Relaxed structures: MnFePtNi9

Biaxial strain was applied to MnFePtNi9 in the (001) plane. Positive strain is tensile. Indices refer to the conventional cell of the ordered crystal (Amm2). The atoms and the rest of the lattice relaxed, so that the only stress is the imposed one.

MnFePtNi9 (Amm2), -1.2% biaxial strain in the (001) plane, spin-polarized, relaxed in PBEsol (VASP):
{"group": "Amm2", "cell": {"a": 3.484, "b": 4.947, "c": 15.18}, "sites": [["Fe", "2a", 0, 0, 0.3323], ["Mn", "2a", 0, 0, 0.6676], ["Ni", "2a", 0, 0, 0.17], ["Ni", "2a", 0, 0, 0.499], ["Ni", "2a", 0, 0, 0.831], ["Ni", "4e", 0.5, 0.2447, 0.4122], ["Ni", "4e", 0.5, 0.2464, 0.5869], ["Ni", "4e", 0.5, 0.2481, 0.2509], ["Pt", "2a", 0, 0, 0.0001]]}

MnFePtNi9 (Amm2), +1.2% biaxial strain in the (001) plane, spin-polarized, relaxed in PBEsol (VASP):
{"group": "Amm2", "cell": {"a": 3.568, "b": 5.067, "c": 14.904}, "sites": [["Fe", "2a", 0, 0, 0.3325], ["Mn", "2a", 0, 0, 0.6673], ["Ni", "2a", 0, 0, 0.1701], ["Ni", "2a", 0, 0, 0.4989], ["Ni", "2a", 0, 0, 0.831], ["Ni", "4e", 0.5, 0.2437, 0.4135], ["Ni", "4e", 0.5, 0.2458, 0.5856], ["Ni", "4e", 0.5, 0.2474, 0.2509], ["Pt", "2a", 0, 0, 0.0002]]}

MnFePtNi9 (Amm2), +2.4% biaxial strain in the (001) plane, spin-polarized, relaxed in PBEsol (VASP):
{"group": "Amm2", "cell": {"a": 3.611, "b": 5.127, "c": 14.796}, "sites": [["Fe", "2a", 0, 0, 0.3325], ["Mn", "2a", 0, 0, 0.6672], ["Ni", "2a", 0, 0, 0.1702], ["Ni", "2a", 0, 0, 0.4989], ["Ni", "2a", 0, 0, 0.8309], ["Ni", "4e", 0.5, 0.2433, 0.414], ["Ni", "4e", 0.5, 0.2458, 0.5851], ["Ni", "4e", 0.5, 0.247, 0.2509], ["Pt", "2a", 0, 0, 0.0002]]}

MnFePtNi9 (Amm2), +2.4% biaxial strain in the (001) plane, other dimensions held, spin-polarized, relaxed in PBEsol (VASP):
{"group": "Amm2", "cell": {"a": 3.611, "b": 5.127, "c": 15.031}, "sites": [["Fe", "2a", 0, 0, 0.3323], ["Mn", "2a", 0, 0, 0.6674], ["Ni", "2a", 0, 0, 0.1699], ["Ni", "2a", 0, 0, 0.4988], ["Ni", "2a", 0, 0, 0.8314], ["Ni", "4e", 0.5, 0.2437, 0.4137], ["Ni", "4e", 0.5, 0.2464, 0.5852], ["Ni", "4e", 0.5, 0.2469, 0.251], ["Pt", "2a", 0, 0, 0.0002]]}
